Relaxed structures: NbV3O8

One point defect at a time was put into NbV3O8: O vacancy (site 8 of 8); V vacancy (site 1 of 3). The perfect cell has 24 atoms. Its lattice was held, and the atoms relaxed.

NbV3O8 (Pm), spin-polarized, relaxed in PBEsol:
{"group": "Pm", "cell": {"a": 5.993, "b": 3.855, "c": 8.579, "beta": 90.01}, "sites": [["Nb", "1b", 0.9993, 0.5, 0.1365], ["O", "1a", 0.0002, 0, 0.0773], ["O", "1a", 0.2481, 0, 0.7433], ["O", "1a", 0.4995, 0, 0.4189], ["O", "1a", 0.7547, 0, 0.7421], ["O", "1b", 0.0009, 0.5, 0.9047], ["O", "1b", 0.2478, 0.5, 0.2611], ["O", "1b", 0.5013, 0.5, 0.5932], ["O", "1b", 0.7483, 0.5, 0.2585], ["V", "1a", 0.0003, 0, 0.8502], ["V", "1a", 0.5002, 0, 0.6345], ["V", "1b", 0.4993, 0.5, 0.3797]]}

A neutral O vacancy (site 8 of 8) in NbV3O8 (Pm), 24-atom cell, spin-polarized, relaxed in PBEsol:
23
Lattice="-5.9931 -3.8547 -0.0006 5.9931 -3.8547 0.0006 0.001 3.8547 8.5791" pbc="T T T"
O 0.114 -3.855 0.667
O -0.112 0 0.668
Nb 0.01 -5.782 1.174
Nb 0.01 -1.927 1.174
O -4.467 -2.063 2.214
O 1.526 -1.792 2.214
O -1.478 -5.648 2.255
O -1.478 -2.061 2.255
V -2.986 -1.927 3.235
V 3.007 -1.928 3.236
O 3 -3.855 3.586
O -3.007 -2.001 5.046
O 2.986 -1.853 5.047
V -3.006 0 5.426
V 2.987 0 5.506
O -1.499 -3.855 6.381
O 1.477 -3.855 6.369
O -1.504 0 6.378
O 1.474 0 6.374
V 0.002 -3.855 7.305
V -0.022 0 7.305
O -0.01 -1.927 7.77
O -0.01 1.927 7.77

A neutral V vacancy (site 1 of 3) in NbV3O8 (Pm), 24-atom cell, spin-polarized, relaxed in PBEsol:
23
Lattice="-5.9931 -3.8547 -0.0006 5.9931 -3.8547 0.0006 0.001 3.8547 8.5791" pbc="T T T"
O -0.36 -3.855 0.756
O -0.139 0 0.975
Nb 0.062 -5.827 1.092
Nb 0.062 -1.883 1.092
O 1.599 -5.724 2.093
O 1.599 -1.986 2.093
O -1.492 -1.951 2.284
O 4.501 -1.904 2.285
V -2.94 -1.944 3.185
V 3.053 -1.911 3.185
O -3.04 -3.855 3.5
O 2.969 -3.855 3.524
O -2.899 -1.944 5.007
O 3.094 -1.91 5.007
V -2.979 0 5.429
V 2.878 0 5.49
O 1.253 0 6.146
O 1.642 -3.855 6.186
O -1.532 0 6.599
O 3.949 0 6.653
V -0.026 0 7.381
O 0.376 -1.748 7.847
O 0.376 1.748 7.847
